AlGaV2N4O2 (P1)

AlGaV2N4O2 was derived from AlVN2O (Cc; itself made from Ge2N2O by substitution) by replacing 50% of the Al by Ga in an ordered pattern.

How was it computed?
The geometry is from PBE (VASP, 520 eV cutoff). Single-point runs followed with the hybrid HSE06 (VASP). Values from LDA+U (GPAW; U = 3.25 eV on V 3d) follow a separate relaxation.

Computing times, on virtual CPUs of a shared server
Method | k-points | One run
PBE (VASP) | 5×5×5 | not given
LDA+U (GPAW) | 5×5×5 | 4.1 min on 6 CPUs
r2SCAN (VASP) | 5×5×5 | not given
HSE06 (VASP) | 3×3×3 | not given
One run is the wall time to compute the 10-atom cell from scratch, at fixed geometry with those k-points, plus any analysis of its bands, orbitals and charges, which differs between methods.

What does the calculation predict?
Band gap (eV): PBE gives 1.75, HSE06 gives 2.89, LDA+U gives 1.98
Formation energy (eV/atom): PBE gives −1.219
Volume per atom (Å³): PBE gives 15.17, LDA+U gives 14.53
Bulk modulus (GPa): PBE gives 90
Harmonic-mean hole mass (m_e): LDA+U gives 1.59

In PBE the gap is indirect; the valence edge is mainly N p and O p; the conduction edge is mainly V d.

What is known of its stability?
At 0 K, PBE finds no imaginary vibration at the zone centre.

Where are the atoms?
data_AlGaV2N4O2
_symmetry_space_group_name_H-M 'P1'
_symmetry_Int_Tables_number 1
_cell_length_a 5.277
_cell_length_b 5.667
_cell_length_c 5.672
_cell_angle_alpha 63.46
_cell_angle_beta 89.87
_cell_angle_gamma 89.9
loop_
_atom_site_label
_atom_site_fract_x
_atom_site_fract_y
_atom_site_fract_z
N1 0.2066 0.1124 0.3444
N2 0.7251 0.916 0.6385
N3 0.7048 0.3379 0.1045
N4 0.2376 0.6425 0.8978
O1 0.3335 0.1856 0.8168
O2 0.84 0.8049 0.2072
Ga1 0.8845 0.6735 0.9599
Al1 0.3805 0.9704 0.6716
V1 0.3709 0.3234 0.0323
V2 0.8725 0.0332 0.3271